Relaxed structures: Cu2ZnGeTe4

A uniaxial stress strained Cu2ZnGeTe4 along [001]. Positive strain is tensile. The atoms and the rest of the lattice relaxed, so that the only stress is the imposed one.

Cu2ZnGeTe4 (I-4), relaxed in PBEsol+D3(BJ)+U (VASP):
{"group": "I-4", "cell": {"a": 5.899, "c": 11.715}, "sites": [["Cu", "2a", 0, 0, 0], ["Cu", "2d", 0, 0.5, 0.75], ["Ge", "2c", 0, 0.5, 0.25], ["Te", "8g", 0.2393, 0.2514, 0.8775], ["Zn", "2b", 0, 0, 0.5]]}

Cu2ZnGeTe4 (I-4), relaxed in optPBE-vdW (VASP):
{"group": "I-4", "cell": {"a": 6.125, "c": 12.203}, "sites": [["Cu", "2a", 0, 0, 0], ["Cu", "2d", 0, 0.5, 0.75], ["Ge", "2c", 0, 0.5, 0.25], ["Te", "8g", 0.2381, 0.2496, 0.8765], ["Zn", "2b", 0, 0, 0.5]]}

Cu2ZnGeTe4 (I-4), relaxed in vdW-DF (SIESTA):
{"group": "I-4", "cell": {"a": 6.279, "c": 12.51}, "sites": [["Cu", "2a", 0, 0, 0], ["Cu", "2d", 0, 0.5, 0.75], ["Ge", "2c", 0, 0.5, 0.25], ["Te", "8g", 0.2399, 0.2493, 0.8762], ["Zn", "2b", 0, 0, 0.5]]}

Cu2ZnGeTe4 (I-4), +0.5% uniaxial strain along [001], relaxed in r2SCAN (VASP):
{"group": "I-4", "cell": {"a": 6.012, "c": 12.051}, "sites": [["Cu", "2a", 0, 0, 0], ["Cu", "2d", 0, 0.5, 0.75], ["Ge", "2c", 0, 0.5, 0.25], ["Te", "8g", 0.2392, 0.2488, 0.8762], ["Zn", "2b", 0, 0, 0.5]]}

Cu2ZnGeTe4 (I-4), +0.5% uniaxial strain along [001], relaxed in PBEsol (Quantum ESPRESSO):
{"group": "I-4", "cell": {"a": 5.975, "c": 11.981}, "sites": [["Cu", "2a", 0, 0, 0], ["Cu", "2d", 0, 0.5, 0.75], ["Ge", "2c", 0, 0.5, 0.25], ["Te", "8g", 0.2369, 0.2506, 0.8768], ["Zn", "2b", 0, 0, 0.5]]}

Cu2ZnGeTe4 (I-4), +0.5% uniaxial strain along [001], relaxed in PBEsol+D3(BJ)+U (VASP):
{"group": "I-4", "cell": {"a": 5.888, "c": 11.772}, "sites": [["Cu", "2a", 0, 0, 0], ["Cu", "2d", 0, 0.5, 0.75], ["Ge", "2c", 0, 0.5, 0.25], ["Te", "8g", 0.2392, 0.2514, 0.8774], ["Zn", "2b", 0, 0, 0.5]]}

Cu2ZnGeTe4 (I-4), +0.5% uniaxial strain along [001], relaxed in optPBE-vdW (VASP):
{"group": "I-4", "cell": {"a": 6.114, "c": 12.264}, "sites": [["Cu", "2a", 0, 0, 0], ["Cu", "2d", 0, 0.5, 0.75], ["Ge", "2c", 0, 0.5, 0.25], ["Te", "8g", 0.2379, 0.2497, 0.8764], ["Zn", "2b", 0, 0, 0.5]]}

Cu2ZnGeTe4 (I-4), +0.5% uniaxial strain along [001], relaxed in vdW-DF (SIESTA):
{"group": "I-4", "cell": {"a": 6.268, "c": 12.572}, "sites": [["Cu", "2a", 0, 0, 0], ["Cu", "2d", 0, 0.5, 0.75], ["Ge", "2c", 0, 0.5, 0.25], ["Te", "8g", 0.2397, 0.2495, 0.8761], ["Zn", "2b", 0, 0, 0.5]]}

Cu2ZnGeTe4 (I-4), +1% uniaxial strain along [001], relaxed in r2SCAN (VASP):
{"group": "I-4", "cell": {"a": 6.002, "c": 12.11}, "sites": [["Cu", "2a", 0, 0, 0], ["Cu", "2d", 0, 0.5, 0.75], ["Ge", "2c", 0, 0.5, 0.25], ["Te", "8g", 0.2391, 0.2489, 0.8761], ["Zn", "2b", 0, 0, 0.5]]}

Cu2ZnGeTe4 (I-4), +1% uniaxial strain along [001], relaxed in PBEsol (Quantum ESPRESSO):
{"group": "I-4", "cell": {"a": 5.965, "c": 12.041}, "sites": [["Cu", "2a", 0, 0, 0], ["Cu", "2d", 0, 0.5, 0.75], ["Ge", "2c", 0, 0.5, 0.25], ["Te", "8g", 0.2368, 0.2507, 0.8767], ["Zn", "2b", 0, 0, 0.5]]}

Cu2ZnGeTe4 (I-4), +1% uniaxial strain along [001], relaxed in PBEsol+D3(BJ)+U (VASP):
{"group": "I-4", "cell": {"a": 5.877, "c": 11.831}, "sites": [["Cu", "2a", 0, 0, 0], ["Cu", "2d", 0, 0.5, 0.75], ["Ge", "2c", 0, 0.5, 0.25], ["Te", "8g", 0.2391, 0.2515, 0.8773], ["Zn", "2b", 0, 0, 0.5]]}

Cu2ZnGeTe4 (I-4), +1% uniaxial strain along [001], relaxed in optPBE-vdW (VASP):
{"group": "I-4", "cell": {"a": 6.103, "c": 12.325}, "sites": [["Cu", "2a", 0, 0, 0], ["Cu", "2d", 0, 0.5, 0.75], ["Ge", "2c", 0, 0.5, 0.25], ["Te", "8g", 0.2378, 0.2498, 0.8764], ["Zn", "2b", 0, 0, 0.5]]}

Cu2ZnGeTe4 (I-4), +1% uniaxial strain along [001], relaxed in vdW-DF (SIESTA):
{"group": "I-4", "cell": {"a": 6.258, "c": 12.635}, "sites": [["Cu", "2a", 0, 0, 0], ["Cu", "2d", 0, 0.5, 0.75], ["Ge", "2c", 0, 0.5, 0.25], ["Te", "8g", 0.2397, 0.2496, 0.8761], ["Zn", "2b", 0, 0, 0.5]]}

Cu2ZnGeTe4 (I-4), +1.5% uniaxial strain along [001], relaxed in r2SCAN (VASP):
{"group": "I-4", "cell": {"a": 5.991, "c": 12.17}, "sites": [["Cu", "2a", 0, 0, 0], ["Cu", "2d", 0, 0.5, 0.75], ["Ge", "2c", 0, 0.5, 0.25], ["Te", "8g", 0.239, 0.249, 0.876], ["Zn", "2b", 0, 0, 0.5]]}

Cu2ZnGeTe4 (I-4), +1.5% uniaxial strain along [001], relaxed in PBEsol (Quantum ESPRESSO):
{"group": "I-4", "cell": {"a": 5.954, "c": 12.1}, "sites": [["Cu", "2a", 0, 0, 0], ["Cu", "2d", 0, 0.5, 0.75], ["Ge", "2c", 0, 0.5, 0.25], ["Te", "8g", 0.2367, 0.2507, 0.8766], ["Zn", "2b", 0, 0, 0.5]]}

Cu2ZnGeTe4 (I-4), +1.5% uniaxial strain along [001], relaxed in PBEsol+D3(BJ)+U (VASP):
{"group": "I-4", "cell": {"a": 5.866, "c": 11.889}, "sites": [["Cu", "2a", 0, 0, 0], ["Cu", "2d", 0, 0.5, 0.75], ["Ge", "2c", 0, 0.5, 0.25], ["Te", "8g", 0.2389, 0.2515, 0.8772], ["Zn", "2b", 0, 0, 0.5]]}

Cu2ZnGeTe4 (I-4), +1.5% uniaxial strain along [001], relaxed in optPBE-vdW (VASP):
{"group": "I-4", "cell": {"a": 6.092, "c": 12.386}, "sites": [["Cu", "2a", 0, 0, 0], ["Cu", "2d", 0, 0.5, 0.75], ["Ge", "2c", 0, 0.5, 0.25], ["Te", "8g", 0.2377, 0.2498, 0.8763], ["Zn", "2b", 0, 0, 0.5]]}

Cu2ZnGeTe4 (I-4), +1.5% uniaxial strain along [001], relaxed in vdW-DF (SIESTA):
{"group": "I-4", "cell": {"a": 6.247, "c": 12.697}, "sites": [["Cu", "2a", 0, 0, 0], ["Cu", "2d", 0, 0.5, 0.75], ["Ge", "2c", 0, 0.5, 0.25], ["Te", "8g", 0.2396, 0.2497, 0.8761], ["Zn", "2b", 0, 0, 0.5]]}

Cu2ZnGeTe4 (I-4), +1.5% uniaxial strain along [001], other dimensions held, relaxed in r2SCAN (VASP):
{"group": "I-4", "cell": {"a": 6.023, "c": 12.17}, "sites": [["Cu", "2a", 0, 0, 0], ["Cu", "2d", 0, 0.5, 0.75], ["Ge", "2c", 0, 0.5, 0.25], ["Te", "8g", 0.2392, 0.2488, 0.876], ["Zn", "2b", 0, 0, 0.5]]}

Cu2ZnGeTe4 (I-4), +1.5% uniaxial strain along [001], other dimensions held, relaxed in PBEsol (Quantum ESPRESSO):
{"group": "I-4", "cell": {"a": 5.986, "c": 12.1}, "sites": [["Cu", "2a", 0, 0, 0], ["Cu", "2d", 0, 0.5, 0.75], ["Ge", "2c", 0, 0.5, 0.25], ["Te", "8g", 0.2368, 0.2505, 0.8766], ["Zn", "2b", 0, 0, 0.5]]}

Cu2ZnGeTe4 (I-4), +1.5% uniaxial strain along [001], other dimensions held, relaxed in PBEsol+D3(BJ)+U (VASP):
{"group": "I-4", "cell": {"a": 5.9, "c": 11.889}, "sites": [["Cu", "2a", 0, 0, 0], ["Cu", "2d", 0, 0.5, 0.75], ["Ge", "2c", 0, 0.5, 0.25], ["Te", "8g", 0.2392, 0.2513, 0.8772], ["Zn", "2b", 0, 0, 0.5]]}

Cu2ZnGeTe4 (I-4), +1.5% uniaxial strain along [001], other dimensions held, relaxed in optPBE-vdW (VASP):
{"group": "I-4", "cell": {"a": 6.125, "c": 12.386}, "sites": [["Cu", "2a", 0, 0, 0], ["Cu", "2d", 0, 0.5, 0.75], ["Ge", "2c", 0, 0.5, 0.25], ["Te", "8g", 0.2379, 0.2496, 0.8763], ["Zn", "2b", 0, 0, 0.5]]}

Cu2ZnGeTe4 (I-4), +1.5% uniaxial strain along [001], other dimensions held, relaxed in vdW-DF (SIESTA):
{"group": "I-4", "cell": {"a": 6.279, "c": 12.697}, "sites": [["Cu", "2a", 0, 0, 0], ["Cu", "2d", 0, 0.5, 0.75], ["Ge", "2c", 0, 0.5, 0.25], ["Te", "8g", 0.2396, 0.2495, 0.8762], ["Zn", "2b", 0, 0, 0.5]]}
